Crystal record: KRbPd3Te4 (Fdd2)

KRbPd3Te4 was derived from Rb2Pd3Se4 (Fddd) by replacing Se by Te, then replacing 50% of the Rb by K in an ordered pattern.

Method
Structure relaxed by PBE in the program VASP. Also run on that structure: rVV10 (Quantum ESPRESSO). Relaxed separately: the machine-learned potential MACE-MPA-0 and r2SCAN (VASP).

Computing times, on virtual CPUs of a shared server
Method | k-points | One run
PBE (VASP) | 4×4×4 | not given
rVV10 (Quantum ESPRESSO) | 4×4×4 | 4.5 min on 12 CPUs
r2SCAN (VASP) | 4×4×4 | not given
MACE-MPA-0 | n/a | under 1 s on 1 CPU
One run is the wall time to compute the 18-atom cell from scratch, at fixed geometry with those k-points, plus any analysis of its bands, orbitals and charges, which differs between methods.

Spin-orbit coupling is left out of the properties listed below, though the crystal holds Te. In PBE, the conduction edge lies off the points of symmetry and was only roughly located, which at times puts the electron mass 10% or more off. In PBE, the valence edge lies off the points of symmetry and was only roughly located, which at times puts the hole mass 10% or more off.

Structure
data_KRbPd3Te4
_symmetry_space_group_name_H-M 'Fdd2'
_symmetry_Int_Tables_number 43
_cell_length_a 6.884
_cell_length_b 11.897
_cell_length_c 28.419
_cell_angle_alpha 90
_cell_angle_beta 90
_cell_angle_gamma 90
loop_
_atom_site_label
_atom_site_fract_x
_atom_site_fract_y
_atom_site_fract_z
Te1 0.2569 0.0834 0.1882
Te2 0.2426 0.0826 0.3116
K1 0 0 0.4308
Rb1 0 0 0.5702
Pd1 0 0 0.2483
Pd2 0 0 0.7512
Pd3 0 0 0

Properties
Property | Method and value
Band gap (eV) | PBE gives 0.44, r2SCAN gives 0.57, rVV10 gives 0.35
Formation energy (eV/atom) | PBE gives −0.637, MACE-MPA-0 gives −0.636
Volume per atom (Å³) | PBE gives 32.33, MACE-MPA-0 gives 31.30, r2SCAN gives 31.31
Harmonic-mean electron mass (m_e) | PBE gives 0.516
Harmonic-mean hole mass (m_e) | PBE gives 0.72

In PBE the gap is indirect; the valence edge is mainly Te p and Pd d; the conduction edge is mainly Pd d and Te p.

Stability
At 0 K, MACE-MPA-0 finds a vibration that is very soft or unstable.